SrCaPd2P2 (Pmm2)

SrCaPd2P2 was derived from CaPtP (Pmc21) by replacing Pt by Pd, then replacing 50% of the Ca by Sr in an ordered pattern.

r2SCAN: meta-GGA DFT (our DFT code), gave the structure
HSE06: hybrid DFT (our DFT code), relaxed for itself
PBEsol: plane-wave DFT (our DFT code), relaxed for itself

Computing times, on virtual CPUs of a shared AMD EPYC server
Method | k-points | One run
r2SCAN (our DFT code) | 7×4×5 | 1.7 min on 1 CPU
PBEsol (our DFT code) | 7×4×5 | 55 s on 1 CPU
r2SCAN+SOC (our DFT code) | 7×4×5 | 1.7 min on 2 CPUs
HSE06 (our DFT code) | 7×4×5 | 72 s on 6 CPUs
HISS (our DFT code) | 7×4×5 | 2.4 min on 6 CPUs
One run is the wall time to compute the 12-atom cell from scratch, at fixed geometry with those k-points, plus any analysis of its bands, orbitals and charges, which differs between methods.

The formation energy's elemental references include orthorhombic P. HSE06 tends to make a metal's bands too wide and its moments too large, so a GGA is often nearer to measurement. The density of states is a broadened average over interpolated bands, and can be 20% or more from the value at the Fermi level itself. A review of the runs doubts the formation energy and shear modulus from HSE06 (our DFT code) and HISS (our DFT code), as the cell's symmetry or starting geometry may have kept it from a lower structure.

Property | Method and value
Formation energy (eV/atom) | r2SCAN gives −1.117, HSE06 gives −1.106, PBEsol gives −1.037
Volume per atom (Å³) | r2SCAN gives 20.99, HSE06 gives 21.02, PBEsol gives 20.44
Bulk modulus (GPa) | r2SCAN gives 84, HSE06 gives 82, PBEsol gives 85
Density of states within 0.4 eV of E_F (states/eV per atom) | r2SCAN gives 0.42, HSE06 gives 0.36, PBEsol gives 0.44
Shear modulus (GPa) | r2SCAN gives 35, HSE06 gives 34, PBEsol gives 35
Debye temperature from elasticity (K) | r2SCAN gives 311, HSE06 gives 305, PBEsol gives 308

It has no band gap in r2SCAN, and the states at the Fermi level are mainly P p and Pd d. It has none in HSE06 or HISS either. VdW-DF2 in the program VASP disagrees on the volume per atom, giving 22.77 Å³.

At 0 K, PBEsol finds no imaginary vibration at the zone centre.

The crystal is orthorhombic (Pmm2). Its 12-atom cell in extended XYZ format, in Å:
12
Lattice="4.3098 0 0 0 8.2128 0.0003 0 -0.0003 7.1151" pbc="T T T"
P 2.155 1.026 5.022
P 2.155 7.186 1.514
P 2.155 3.08 1.513
P 2.155 5.133 5.022
Sr 0 1.027 0.303
Sr 0 5.133 0.304
Ca 0 7.186 3.837
Ca 0 3.08 3.837
Pd 2.155 1.027 2.696
Pd 2.155 7.186 6.199
Pd 2.155 3.08 6.199
Pd 2.155 5.133 2.696